Tetragonal YCr4Fe8 from first principles

The starting structure is Materials Project mp-1104258.

VASP relaxed the atoms and the lattice in PBE, with PBE PAW potentials (Cr_pv, Fe_pv, Y_sv), a 520 eV cutoff, Gaussian smearing of 0.1 eV and 6×6×6 k-points along the computed cell's own vectors. The spins are collinear and spin–orbit coupling is left out, so no moment has an orbital part. An atom's moment is the part within a sphere round it, so the atoms' moments needn't add up to the cell's. In a test, such moments on V to Ni lay typically 0.2 to 0.4 μB from measured ordered moments. In a test, a search of spin orders like the one below ended with antiparallel spins for three in four known antiferromagnets, and with parallel ones for seven in eight ferromagnets.

Computing times, on virtual CPUs of a shared Intel Xeon server
Method | k-points | Work | Runs | Total CPU time
PBE (VASP) | 6×6×6 | 1 cell of 13 atoms, relaxed | 6 | 13 h
A total includes any relaxation, mostly from another method's geometry, and further runs for band edges, spin states, other properties or references, whose cells and meshes can differ.

The PBE formation energy is against the pure elements, each relaxed by the same method, and has no fitted corrections. In a test on known compounds, such values lay typically 0.05 eV per atom from measured enthalpies, and over 0.18 in one case of ten. It doesn't show whether the crystal is stable against other compounds.

Net spin moment of the 13-atom cell: PBE gives 10.45 μB
Formation energy: PBE gives −0.002 eV/atom
Volume: PBE gives 12.44 Å³ per atom

In PBE the state given has antiparallel spins that don't cancel, and no gap or one of under 0.1 eV. Its spins started with sizes of 3 μB on Cr and 3 μB on Fe. The crystal was first relaxed from a start with parallel spins, and two other patterns of signs were then tried at that geometry. The first state is the one given. The nearest other had antiparallel spins that cancel, and lay 41 meV per atom of Cr or Fe above it. An order that wasn't tried may lie lower. The relaxation kept the symmetry of the atoms and their starting spins. Any distortions of under 0.02 Å were then averaged out.

The crystal is tetragonal, I4/mmm (No. 139), with a = 8.300 Å, c = 4.694 Å. These and the sites are of the conventional cell, and the computed one has 13 atoms.

Element | Site | Position | Spin moment in PBE (μB)
Cr | 8i | 0, 0.3682, 0 | −0.46
Fe | 8j | 0, 0.2266, 1/2 | 1.75
Fe | 8f | 1/4, 1/4, 1/4 | 1.46
Y | 2a | 0, 0, 0 | −0.21